Relaxed structures: Bi2S2Se

The amount of As in Bi2S2Se was varied, by putting it in place of one Se atom in cells of 45 and 25 atoms. In each cell the atoms and the lattice relaxed.

Bi2S2Se (Immm), relaxed in r2SCAN (VASP):
{"group": "Immm", "cell": {"a": 4.102, "b": 5.567, "c": 13.183}, "sites": [["Bi", "4i", 0, 0, 0.1594], ["S", "4j", 0, 0.5, 0.1958], ["Se", "2b", 0, 0.5, 0.5]]}

As substituting for Se in Bi2S2Se (Immm), 11.1% As, spin-polarized, relaxed in HSE06 (VASP):
{"group": "Immm", "cell": {"a": 12.292, "b": 13.135, "c": 16.588}, "sites": [["As", "2a", 0, 0, 0], ["Bi", "4h", 0, 0.3372, 0.5], ["Bi", "8l", 0, 0.3416, 0.1649], ["Bi", "8n", 0.169, 0.1597, 0], ["Bi", "16o", 0.1658, 0.1592, 0.3329], ["S", "4g", 0, 0.3045, 0], ["S", "8l", 0, 0.3028, 0.3329], ["S", "8n", 0.1598, 0.193, 0.5], ["S", "16o", 0.1672, 0.1967, 0.1662], ["Se", "4e", 0.1701, 0.5, 0.5], ["Se", "4i", 0, 0, 0.3194], ["Se", "8m", 0.1664, 0.5, 0.165]]}

As substituting for Se in Bi2S2Se (Immm), 11.1% As, spin-polarized, relaxed in PBEsol (VASP):
{"group": "Immm", "cell": {"a": 12.205, "b": 12.992, "c": 16.61}, "sites": [["As", "2a", 0, 0, 0], ["Bi", "4h", 0, 0.3382, 0.5], ["Bi", "8l", 0, 0.3398, 0.166], ["Bi", "8n", 0.168, 0.1615, 0], ["Bi", "16o", 0.1659, 0.1598, 0.3335], ["S", "4g", 0, 0.3078, 0], ["S", "8l", 0, 0.3067, 0.3331], ["S", "8n", 0.1606, 0.189, 0.5], ["S", "16o", 0.167, 0.1933, 0.1663], ["Se", "4e", 0.1684, 0.5, 0.5], ["Se", "4i", 0, 0, 0.3126], ["Se", "8m", 0.1668, 0.5, 0.1656]]}

As substituting for Se in Bi2S2Se (Immm), 11.1% As, spin-polarized, relaxed in r2SCAN (VASP):
{"group": "Immm", "cell": {"a": 12.327, "b": 13.142, "c": 16.696}, "sites": [["As", "2a", 0, 0, 0], ["Bi", "4h", 0, 0.3379, 0.5], ["Bi", "8l", 0, 0.341, 0.1654], ["Bi", "8n", 0.1686, 0.1604, 0], ["Bi", "16o", 0.1659, 0.1594, 0.3332], ["S", "4g", 0, 0.3059, 0], ["S", "8l", 0, 0.3045, 0.333], ["S", "8n", 0.1604, 0.1913, 0.5], ["S", "16o", 0.1669, 0.1953, 0.1662], ["Se", "4e", 0.1691, 0.5, 0.5], ["Se", "4i", 0, 0, 0.3182], ["Se", "8m", 0.1667, 0.5, 0.1658]]}

As substituting for Se in Bi2S2Se (Immm), 20% As, spin-polarized, relaxed in HSE06 (VASP) (doubtful: the cells may differ in a second way, such as a distortion that only some of them made, so their differences needn't come from the stated change):
25
Lattice="6.2165 2.7065 -6.5354 6.2165 2.7065 6.5354 8.4299 -5.7244 0" pbc="T T T"
Bi 14.495 -2.997 -4.447
S 10.507 -0.362 -3.953
S 14.63 -0.414 -3.976
S 12.596 -3.177 -2.563
S 12.53 2.422 -2.59
S 8.437 2.489 -2.533
Bi 12.382 -0.179 -2.065
Bi 16.54 -0.248 -2.07
Bi 4.032 -0.051 -2.061
Bi 8.212 -0.099 -2.044
Se 14.685 0.13 0.014
Se 10.526 0.225 0.014
As 18.822 0.166 0.014
Se 2.144 0.289 0.014
Se 6.375 0.362 0.014
Bi 12.382 -0.179 2.093
Bi 16.54 -0.248 2.098
Bi 4.032 -0.051 2.089
Bi 8.212 -0.099 2.072
S 12.596 -3.177 2.591
S 12.53 2.422 2.617
S 8.437 2.489 2.561
S 10.507 -0.362 3.98
S 14.63 -0.414 4.003
Bi 14.495 -2.997 4.475

As substituting for Se in Bi2S2Se (Immm), 20% As, spin-polarized, relaxed in PBEsol (VASP) (doubtful: the cells may differ in a second way, such as a distortion that only some of them made, so their differences needn't come from the stated change):
25
Lattice="6.085 2.7628 -6.4643 6.085 2.7628 6.4643 8.1191 -5.5384 0" pbc="T T T"
Bi 6.03 2.716 -4.442
S 10.137 -0.183 -3.958
S 14.177 -0.173 -3.951
S 12.161 -2.934 -2.491
S 8.121 2.605 -2.501
S 12.153 2.603 -2.496
Bi 4.035 -0.077 -2.042
Bi 8.094 -0.068 -2.033
Bi 12.157 -0.078 -2.037
Bi 16.254 -0.084 -2.008
Se 2.014 0.431 0.014
Se 6.09 0.416 0.014
Se 10.129 0.444 0.014
Se 14.186 0.374 0.014
As 18.241 0.718 0.014
Bi 16.254 -0.084 2.035
Bi 4.035 -0.077 2.07
Bi 8.094 -0.068 2.06
Bi 12.157 -0.078 2.065
S 12.161 -2.934 2.518
S 8.121 2.605 2.528
S 12.153 2.603 2.524
S 10.137 -0.183 3.986
S 14.177 -0.173 3.978
Bi 6.03 2.716 4.469

As substituting for Se in Bi2S2Se (Immm), 20% As, spin-polarized, relaxed in r2SCAN (VASP) (doubtful: the cells may differ in a second way, such as a distortion that only some of them made, so their differences needn't come from the stated change):
25
Lattice="6.1865 2.7654 -6.553 6.1865 2.7654 6.553 8.2973 -5.6381 0" pbc="T T T"
Bi 14.398 -2.858 -4.459
S 10.378 -0.196 -3.991
S 14.452 -0.213 -4.01
S 12.399 2.602 -2.563
S 12.424 -2.992 -2.545
S 8.354 2.629 -2.512
Bi 12.327 -0.07 -2.085
Bi 16.452 -0.083 -2.079
Bi 4.055 -0.018 -2.088
Bi 8.192 -0.025 -2.052
Se 2.075 0.185 0.014
Se 10.361 0.151 0.014
Se 14.499 0.182 0.014
Se 6.265 0.315 0.014
As 18.615 0.307 0.014
Bi 12.327 -0.07 2.113
Bi 16.452 -0.083 2.107
Bi 4.055 -0.018 2.115
Bi 8.192 -0.025 2.08
S 8.354 2.629 2.54
S 12.424 -2.992 2.572
S 12.399 2.602 2.591
S 10.378 -0.196 4.019
S 14.452 -0.213 4.037
Bi 14.398 -2.858 4.487
